Crystal record: MgLa12In3 (P4/mmm)

The starting structure is a calculated one from the Alexandria database (agm005919483).

Our DFT code relaxed the cell in r2SCAN, with our DFT code's soft PAW datasets, plane waves to 500 eV, Gaussian smearing of 0.1 eV. A copy was also relaxed with PBEsol (our DFT code), the machine-learned potential PET-OMat-S and the hybrid HSE06 (our DFT code).

Computing times, on virtual CPUs of a shared AMD EPYC server
Method | k-points | One run
r2SCAN (our DFT code) | 6×6×2 | 72 s on 2 CPUs
r2SCAN (VASP) | 6×6×2 | not given
PBEsol (our DFT code) | 6×6×2 | 90 s on 1 CPU
r2SCAN+SOC (our DFT code) | 6×6×2 | 83 s on 6 CPUs
rMGGAC (VASP) | 6×6×2 | not given
HSE06 (our DFT code) | 6×6×2 | 78 s on 8 CPUs
PET-OMat-S | n/a | under 1 s on 1 CPU
One run is the wall time to compute the 16-atom cell from scratch, at fixed geometry with those k-points, plus any analysis of its bands, orbitals and charges, which differs between methods.

HSE06 tends to make a metal's bands too wide and its moments too large, so a GGA is often nearer to measurement. The density of states is a broadened average over interpolated bands, and can be 20% or more from the value at the Fermi level itself.

data_MgLa12In3
_symmetry_space_group_name_H-M 'P4/mmm'
_symmetry_Int_Tables_number 123
_cell_length_a 5.099
_cell_length_b 5.099
_cell_length_c 20.278
_cell_angle_alpha 90
_cell_angle_beta 90
_cell_angle_gamma 90
loop_
_atom_site_label
_atom_site_fract_x
_atom_site_fract_y
_atom_site_fract_z
Mg1 0.5 0.5 0
In1 0.5 0.5 0.5
In2 0.5 0.5 0.2507
La1 0 0 0
La2 0 0 0.5
La3 0 0 0.2499
La4 0 0.5 0.1273
La5 0 0.5 0.3754

Method | Formation energy (eV/atom) | Bulk modulus (GPa) | Density of states within 0.4 eV of E_F (states/eV per atom) | Shear modulus (GPa)
r2SCAN | −0.299 | n/a | 1.23 | n/a
PBEsol | −0.249 | 40 | 1.27 | 21
PET-OMat-S | −0.231 | 34 | n/a | 16
HSE06 | −0.278 | n/a | 1.06 | n/a

At 0 K, PBEsol finds no imaginary vibration at the zone centre, though HSE06 finds a vibration that is very soft or unstable.